Orthorhombic Co7Pt from first principles

Co7Pt was derived from Ru7Pt (Fmm2; itself made from Ru by substitution) by replacing Ru by Co.

Method
PBEsol: plane-wave DFT (VASP), gave the structure
PET-OMat-S: machine-learned potential, relaxed for itself
LAK: meta-GGA DFT (VASP), at the PBEsol geometry

Computing times, on virtual CPUs of a shared Intel Xeon server
Method | k-points | One run
PBEsol (VASP) | 9×9×9 | 2.7 min on 8 CPUs
LAK (VASP) | 9×9×9 | 12 min on 12 CPUs
PET-OMat-S | n/a | under 1 s on 1 CPU
One run is the wall time to compute the 8-atom cell from scratch, at fixed geometry with those k-points, plus any analysis of its bands, orbitals and charges, which differs between methods.

The spins were started parallel, and another order may lie lower.

Structure
The crystal is orthorhombic (Fmm2). Its primitive cell in JSON:
{"lattice_angstrom": [[4.0372, -4.3521, 0.0], [0.0, -4.3521, -2.5111], [4.0372, 0.0, -2.5111]], "species": ["Co", "Co", "Co", "Co", "Co", "Co", "Co", "Pt"], "fractional": [[0.7092, 0.7092, 0.2908], [0.7954, 0.7954, 0.7046], [0.7096, 0.2053, 0.2904], [0.7833, 0.2951, 0.7049], [0.2954, 0.2954, 0.2046], [0.2053, 0.7096, 0.7947], [0.2951, 0.7833, 0.2167], [0.2067, 0.2067, 0.7933]]}

Properties
Property | Method and value
Formation energy (eV/atom) | PBEsol gives −0.022, PET-OMat-S gives −0.026
Spin moment per atom (μB) | PBEsol gives 1.46, LAK gives 1.65
Volume per atom (Å³) | PBEsol gives 11.03, PET-OMat-S gives 11.54
Bulk modulus (GPa) | PET-OMat-S gives 166

It has no band gap in PBEsol, and the states at the Fermi level are mainly Co d.

Stability
At 0 K, PET-OMat-S finds no imaginary vibration in a supercell of 64 atoms.